Relaxed structures: MgZr2

Films of MgZr2 with (10-11) faces were cut to different thicknesses. Each has the bulk's composition, and bare surfaces. The in-plane lattice was held at the bulk's, and all atoms relaxed.

The (10-11) surface of MgZr2 (C2/m), 5.5 Å film, relaxed in r2SCAN:
6
Lattice="7.9922 -0.0206 0 -0.6479 3.173 0 0 0 16.9367" pbc="T T F"
Mg 7.499 1.553 6.633
Zr 2.834 0.586 6.815
Zr 4.728 2.632 7.975
Zr 1.333 1.925 8.962
Zr 3.875 0.799 10.122
Mg 6.554 2.984 10.304

The (10-11) surface of MgZr2 (C2/m), 5.5 Å film, relaxed in PBEsol:
6
Lattice="7.9361 -0.0055 0 -0.6374 3.1247 0 0 0 16.9367" pbc="T T F"
Mg 7.454 1.538 6.667
Zr 2.784 0.575 6.823
Zr 4.668 2.593 7.958
Zr 1.359 1.908 8.979
Zr 3.88 0.802 10.113
Mg 6.509 2.958 10.27

The (10-11) surface of MgZr2 (C2/m), 8.2 Å film, relaxed in r2SCAN:
9
Lattice="7.9922 -0.0206 0 -0.6479 3.173 0 0 0 19.6741" pbc="T T F"
Zr 2.443 0.507 6.731
Mg 7.387 1.511 7.038
Zr 4.379 2.544 7.722
Zr 1.695 2.013 9.28
Mg 6.705 3.032 9.837
Zr 4.37 0.898 10.394
Zr 1.686 0.367 11.952
Mg 6.67 1.38 12.636
Zr 3.623 2.404 12.944

The (10-11) surface of MgZr2 (C2/m), 8.2 Å film, relaxed in PBEsol:
9
Lattice="7.9361 -0.0055 0 -0.6374 3.1247 0 0 0 19.6741" pbc="T T F"
Zr 2.523 0.525 7.007
Mg 7.433 1.524 7.056
Zr 4.476 2.545 7.7
Zr 1.661 1.979 9.449
Mg 6.663 2.999 9.837
Zr 4.367 0.9 10.225
Zr 1.552 0.334 11.974
Mg 6.531 1.349 12.618
Zr 3.506 2.354 12.667

The (10-11) surface of MgZr2 (C2/m), 10.9 Å film, relaxed in r2SCAN:
12
Lattice="7.9922 -0.0206 0 -0.6479 3.173 0 0 0 22.4115" pbc="T T F"
Zr 2.465 0.515 6.718
Mg 7.383 1.518 7.016
Zr 4.395 2.56 7.737
Zr 1.64 1.998 9.198
Mg 6.655 3.022 9.859
Zr 4.285 0.884 10.333
Zr 1.785 0.38 12.079
Mg 6.759 1.394 12.553
Zr 3.782 2.439 13.213
Zr 1.026 1.877 14.675
Mg 6.03 2.898 15.395
Zr 3.604 0.749 15.693

The (10-11) surface of MgZr2 (C2/m), 10.9 Å film, relaxed in PBEsol:
12
Lattice="7.9361 -0.0055 0 -0.6374 3.1247 0 0 0 22.4115" pbc="T T F"
Zr 2.463 0.516 6.839
Mg 7.34 1.509 7.034
Zr 4.384 2.531 7.798
Zr 1.604 1.968 9.259
Mg 6.606 2.989 9.874
Zr 4.254 0.878 10.339
Zr 1.775 0.379 12.072
Mg 6.722 1.387 12.537
Zr 3.788 2.413 13.153
Zr 1.008 1.851 14.613
Mg 5.988 2.867 15.377
Zr 3.566 0.741 15.572

The (10-11) surface of MgZr2 (C2/m), 13.7 Å film, relaxed in r2SCAN:
15
Lattice="7.9922 -0.0206 0 -0.6479 3.173 0 0 0 25.1489" pbc="T T F"
Zr 2.478 0.52 6.653
Mg 7.385 1.523 6.981
Zr 4.392 2.566 7.717
Zr 1.662 2.005 9.148
Mg 6.672 3.028 9.835
Zr 4.296 0.891 10.361
Zr 1.728 0.368 12.007
Mg 6.709 1.385 12.574
Zr 3.698 2.423 13.142
Zr 1.13 1.899 14.788
Mg 6.099 2.914 15.314
Zr 3.764 0.785 16.001
Zr 1.034 0.225 17.432
Mg 6.033 1.247 18.167
Zr 2.948 2.27 18.496

The (10-11) surface of MgZr2 (C2/m), 13.7 Å film, relaxed in PBEsol:
15
Lattice="7.9361 -0.0055 0 -0.6374 3.1247 0 0 0 25.1489" pbc="T T F"
Zr 2.46 0.516 6.808
Mg 7.322 1.51 7.026
Zr 4.366 2.534 7.815
Zr 1.608 1.968 9.237
Mg 6.615 2.992 9.878
Zr 4.261 0.883 10.383
Zr 1.714 0.365 12.024
Mg 6.665 1.377 12.574
Zr 3.679 2.394 13.125
Zr 1.132 1.876 14.766
Mg 6.076 2.886 15.27
Zr 3.785 0.79 15.912
Zr 1.027 0.225 17.333
Mg 6.007 1.244 18.123
Zr 2.933 2.243 18.341
